Tetragonal Cd2ZnN2 from first principles

The starting structure is that of Ca2ZnN2 (I4/mmm), with Ca replaced by Cd.

PBEsol: plane-wave DFT (VASP), gave the structure
MACE-MPA-0: machine-learned potential, relaxed for itself

Computing times, on virtual CPUs of a shared server
Method | k-points | One run
PBEsol (VASP) | 11×11×11 | 2.3 min on 1 CPU
MACE-MPA-0 | n/a | under 1 s on 1 CPU
One run is the wall time to compute the 5-atom cell from scratch, at fixed geometry with those k-points, plus any analysis of its bands, orbitals and charges, which differs between methods.

A machine-learned potential finds that this structure, once disturbed, distorts and gains at least 15 meV per atom. The density of states is a broadened average over interpolated bands, and can be 20% or more from the value at the Fermi level itself.

The crystal is tetragonal (I4/mmm). Its primitive cell in POSCAR format:
Cd2ZnN2
1.0
0 -3.3774 0
-3.3774 0 0
1.6887 -1.6887 -6.3436
N Zn Cd
2 1 2
Direct
0.8551 0.1449 0.2899
0.1449 0.8551 0.7101
0 0 0
0.6649 0.3351 0.6701
0.3351 0.6649 0.3299

At 0 K, MACE-MPA-0 finds it unstable, with imaginary vibration in a supercell of 20 atoms (down to 63i cm⁻¹). In PBEsol it is unstable against its elements.

Property | PBEsol | MACE-MPA-0
Formation energy (eV/atom) | 0.402 | 0.422
Volume per atom (Å³) | 14.47 | 14.95
Bulk modulus (GPa) | n/a | 104
Density of states at E_F (states/eV per atom) | 0.10 | n/a

It has no band gap in PBEsol, and the states at the Fermi level are mainly N p.